Relaxed structures: Cd2Hg2SeTe3

In Cd2Hg2SeTe3, a fraction x of the Te atoms was replaced by S. Every composition used one cell of 16 atoms with 6 of these sites, and the atoms and the lattice relaxed.

Cd2Hg2SeTe3 (Cm), relaxed in r2SCAN (VASP):
{"group": "Cm", "cell": {"a": 7.918, "b": 4.586, "c": 14.955, "beta": 90.03}, "sites": [["Cd", "2a", 0.3338, 0, 0.0036], ["Cd", "2a", 0.334, 0, 0.49], ["Hg", "2a", 0.1657, 0.5, 0.2601], ["Hg", "2a", 0.1662, 0.5, 0.7456], ["Se", "2a", 0.3325, 0, 0.3119], ["Te", "2a", 0.1676, 0.5, 0.0694], ["Te", "2a", 0.1677, 0.5, 0.556], ["Te", "2a", 0.3326, 0, 0.8135]]}

Cd2Hg2SeTe3 (Cm), relaxed in PBEsol (VASP):
{"group": "Cm", "cell": {"a": 7.84, "b": 4.546, "c": 14.814, "beta": 90.04}, "sites": [["Cd", "2a", 0.3332, 0, 0.0034], ["Cd", "2a", 0.3339, 0, 0.4901], ["Hg", "2a", 0.1661, 0.5, 0.2604], ["Hg", "2a", 0.1664, 0.5, 0.7457], ["Se", "2a", 0.3325, 0, 0.3116], ["Te", "2a", 0.1673, 0.5, 0.0693], ["Te", "2a", 0.1679, 0.5, 0.5561], ["Te", "2a", 0.3326, 0, 0.8134]]}

Cd2Hg2SeTe2S (Cm), relaxed in PBEsol (VASP):
{"group": "Cm", "cell": {"a": 29.855, "b": 4.415, "c": 7.649, "beta": 104.8}, "sites": [["Cd", "2a", 0.005, 0, 0.369], ["Cd", "2a", 0.0058, 0.5, 0.8117], ["Cd", "2a", 0.2473, 0.5, 0.0961], ["Cd", "2a", 0.2486, 0, 0.5697], ["Hg", "2a", 0.1272, 0, 0.7917], ["Hg", "2a", 0.1275, 0.5, 0.2952], ["Hg", "2a", 0.3609, 0.5, 0.5297], ["Hg", "2a", 0.3788, 0, 0.0384], ["S", "2a", 0.036, 0, 0.7084], ["S", "2a", 0.2734, 0.5, 0.4423], ["Se", "2a", 0.1553, 0.5, 0.9879], ["Se", "2a", 0.1571, 0, 0.4896], ["Te", "2a", 0.0313, 0.5, 0.195], ["Te", "2a", 0.2811, 0, 0.9471], ["Te", "2a", 0.4068, 0, 0.7223], ["Te", "2a", 0.4078, 0.5, 0.2558]]}

Cd2Hg2SeTeS2 (Cm), relaxed in r2SCAN (VASP):
{"group": "Cm", "cell": {"a": 7.498, "b": 4.344, "c": 14.213, "beta": 90.01}, "sites": [["Cd", "2a", 0.3336, 0, 0.5023], ["Cd", "2a", 0.3338, 0, 0.0178], ["Hg", "2a", 0.1662, 0.5, 0.249], ["Hg", "2a", 0.1664, 0.5, 0.7315], ["S", "2a", 0.1674, 0.5, 0.5516], ["S", "2a", 0.1675, 0.5, 0.0671], ["Se", "2a", 0.3326, 0, 0.3141], ["Te", "2a", 0.3325, 0, 0.8166]]}

Cd2Hg2SeTeS2 (Cm), relaxed in PBEsol (VASP):
{"group": "Cm", "cell": {"a": 7.431, "b": 4.306, "c": 14.103, "beta": 90.02}, "sites": [["Cd", "2a", 0.3335, 0, 0.5023], ["Cd", "2a", 0.3337, 0, 0.0176], ["Hg", "2a", 0.1663, 0.5, 0.2487], ["Hg", "2a", 0.1665, 0.5, 0.7313], ["S", "2a", 0.1673, 0.5, 0.5519], ["S", "2a", 0.1675, 0.5, 0.0671], ["Se", "2a", 0.3325, 0, 0.3142], ["Te", "2a", 0.3327, 0, 0.8169]]}

Cd4Hg4Se2TeS5 (Cm), relaxed in PBEsol (VASP):
{"group": "Cm", "cell": {"a": 28.706, "b": 4.252, "c": 7.341, "beta": 104.81}, "sites": [["Cd", "2a", 0.0097, 0.5, 0.8421], ["Cd", "2a", 0.2506, 0.5, 0.0833], ["Cd", "2a", 0.2551, 0, 0.5923], ["Cd", "2a", 0.4985, 0.5, 0.3342], ["Hg", "2a", 0.1202, 0.5, 0.295], ["Hg", "2a", 0.1247, 0, 0.7842], ["Hg", "2a", 0.3695, 0.5, 0.5159], ["Hg", "2a", 0.3726, 0, 0.0538], ["S", "2a", 0.0287, 0.5, 0.202], ["S", "2a", 0.0324, 0, 0.6934], ["S", "2a", 0.2784, 0.5, 0.4432], ["S", "2a", 0.2801, 0, 0.9528], ["S", "2a", 0.4061, 0.5, 0.2365], ["Se", "2a", 0.1555, 0.5, 0.9929], ["Se", "2a", 0.1591, 0, 0.4873], ["Te", "2a", 0.4089, 0, 0.7411]]}

Cd2Hg2SeS3 (Cm), relaxed in r2SCAN (VASP):
{"group": "Cm", "cell": {"a": 7.317, "b": 4.231, "c": 13.785, "beta": 90.02}, "sites": [["Cd", "2a", 0.3336, 0, 0.9987], ["Cd", "2a", 0.3337, 0, 0.509], ["Hg", "2a", 0.1662, 0.5, 0.241], ["Hg", "2a", 0.1663, 0.5, 0.7525], ["S", "2a", 0.1671, 0.5, 0.055], ["S", "2a", 0.1672, 0.5, 0.5654], ["S", "2a", 0.333, 0, 0.8129], ["Se", "2a", 0.3329, 0, 0.3154]]}

Cd2Hg2SeS3 (Cm), relaxed in PBEsol (VASP):
{"group": "Cm", "cell": {"a": 7.253, "b": 4.197, "c": 13.677, "beta": 90.02}, "sites": [["Cd", "2a", 0.1662, 0.5, 0.0016], ["Cd", "2a", 0.1666, 0.5, 0.4908], ["Hg", "2a", 0.3336, 0, 0.2473], ["Hg", "2a", 0.3338, 0, 0.7593], ["S", "2a", 0.167, 0.5, 0.1872], ["S", "2a", 0.3326, 0, 0.9449], ["S", "2a", 0.333, 0, 0.4343], ["Se", "2a", 0.1672, 0.5, 0.6846]]}
